Relaxed structures: CdZnSi2As4

In CdZnSi2As4, a fraction x of the Si atoms was replaced by Ge. Every composition used one cell of 8 atoms with 2 of these sites, and the atoms and the lattice relaxed.

CdZnSi2As4 (I-4), relaxed in PBEsol (VASP):
{"group": "I-4", "cell": {"a": 5.733, "c": 10.988}, "sites": [["As", "8g", 0.2261, 0.239, 0.37], ["Cd", "2a", 0, 0, 0], ["Si", "2b", 0, 0, 0.5], ["Si", "2c", 0, 0.5, 0.25], ["Zn", "2d", 0, 0.5, 0.75]]}

CdZnSi2As4 (I-4), relaxed in LDA (Quantum ESPRESSO):
{"group": "I-4", "cell": {"a": 5.673, "c": 10.913}, "sites": [["As", "8g", 0.2277, 0.2388, 0.3699], ["Cd", "2a", 0, 0, 0], ["Si", "2b", 0, 0, 0.5], ["Si", "2c", 0, 0.5, 0.25], ["Zn", "2d", 0, 0.5, 0.75]]}

CdZnSi2As4 (I-4), relaxed in sX-LDA (VASP):
{"group": "I-4", "cell": {"a": 5.707, "c": 10.81}, "sites": [["As", "8g", 0.2193, 0.2404, 0.3705], ["Cd", "2a", 0, 0, 0], ["Si", "2b", 0, 0, 0.5], ["Si", "2c", 0, 0.5, 0.25], ["Zn", "2d", 0, 0.5, 0.75]]}

CdZnSiGeAs4 (I-4), relaxed in LDA (Quantum ESPRESSO):
{"group": "I-4", "cell": {"a": 5.702, "c": 11.066}, "sites": [["As", "8g", 0.2332, 0.2443, 0.3674], ["Cd", "2a", 0, 0, 0], ["Ge", "2b", 0, 0, 0.5], ["Si", "2c", 0, 0.5, 0.25], ["Zn", "2d", 0, 0.5, 0.75]]}

CdZnSiGeAs4 (I-4), relaxed in HSE06 (VASP):
{"group": "I-4", "cell": {"a": 5.793, "c": 11.154}, "sites": [["As", "8g", 0.2271, 0.2456, 0.3677], ["Cd", "2a", 0, 0, 0], ["Ge", "2b", 0, 0, 0.5], ["Si", "2c", 0, 0.5, 0.25], ["Zn", "2d", 0, 0.5, 0.75]]}

CdZnSiGeAs4 (I-4), relaxed in sX-LDA (VASP):
{"group": "I-4", "cell": {"a": 5.737, "c": 10.992}, "sites": [["As", "8g", 0.2252, 0.2466, 0.3678], ["Cd", "2a", 0, 0, 0], ["Ge", "2b", 0, 0, 0.5], ["Si", "2c", 0, 0.5, 0.25], ["Zn", "2d", 0, 0.5, 0.75]]}

CdZnGe2As4 (I-4), relaxed in PBEsol (VASP):
{"group": "I-4", "cell": {"a": 5.801, "c": 11.289}, "sites": [["As", "8g", 0.2379, 0.2385, 0.3702], ["Cd", "2a", 0, 0, 0], ["Ge", "2b", 0, 0, 0.5], ["Ge", "2c", 0, 0.5, 0.25], ["Zn", "2d", 0, 0.5, 0.75]]}
